Ca6AlGa3As8 (P1)

This crystal was derived from Ca3Al2As4 (C2/c) by replacing 75% of the Al by Ga in an ordered pattern.

Structure relaxed by r2SCAN in our DFT code. Also run on that structure: G0W0@r2SCAN (VASP). Relaxed separately: PBEsol (our DFT code).

Computing times, on virtual CPUs of a shared AMD EPYC server
Method | k-points | One run
r2SCAN (our DFT code) | 3×3×3 | 2 min on 2 CPUs
PBEsol (our DFT code) | 3×3×3 | 1.8 min on 1 CPU
SCAN (VASP) | 3×3×3 | not given
HSE06 (our DFT code) | 2×2×2 | 65 s on 2 CPUs
G0W0@r2SCAN (VASP) | 2×2×2 | not given
QSGW (VASP) | 1×1×2 | not given
One run is the wall time to compute the 18-atom cell from scratch, at fixed geometry with those k-points, plus any analysis of its bands, orbitals and charges, which differs between methods.

The G0W0@r2SCAN k-mesh misses a band edge, which was reached by a step of 0.17 eV along the r2SCAN bands.

The crystal is triclinic (P1). Its primitive cell in fractional coordinates:
a, b, c = 8.234, 8.236, 6.634 Å; α, β, γ = 90.88°, 91.14°, 76°
Ga 0.0808 0.3255 0.5903
Ga 0.677 0.9185 0.9072
Ga 0.3245 0.0823 0.0912
Al 0.9207 0.6716 0.4111
Ca 0.8986 0.1012 0.2508
Ca 0.0995 0.9008 0.7517
Ca 0.748 0.4982 0.9782
Ca 0.252 0.5033 0.0188
Ca 0.5054 0.2498 0.5254
Ca 0.4941 0.7489 0.4783
As 0.781 0.4417 0.4767
As 0.218 0.5587 0.5212
As 0.5596 0.2171 0.0211
As 0.4408 0.7839 0.9777
As 0.0615 0.2433 0.939
As 0.9387 0.758 0.0643
As 0.7578 0.9332 0.5574
As 0.242 0.0639 0.4396

Property | r2SCAN | G0W0@r2SCAN | PBEsol
Band gap (eV) | 1.09 | 1.62 | 0.62
Formation energy (eV/atom) | −1.063 | n/a | −0.881
Volume per atom (Å³) | 24.24 | n/a | 23.65
Bulk modulus (GPa) | n/a | n/a | 52

In r2SCAN the gap is indirect; the valence edge is mainly As p. QSGW tends to overestimate gaps. The self-consistent QSGW in the program VASP gives a band gap of 1.64 eV.

At 0 K, r2SCAN finds no imaginary vibration at the zone centre.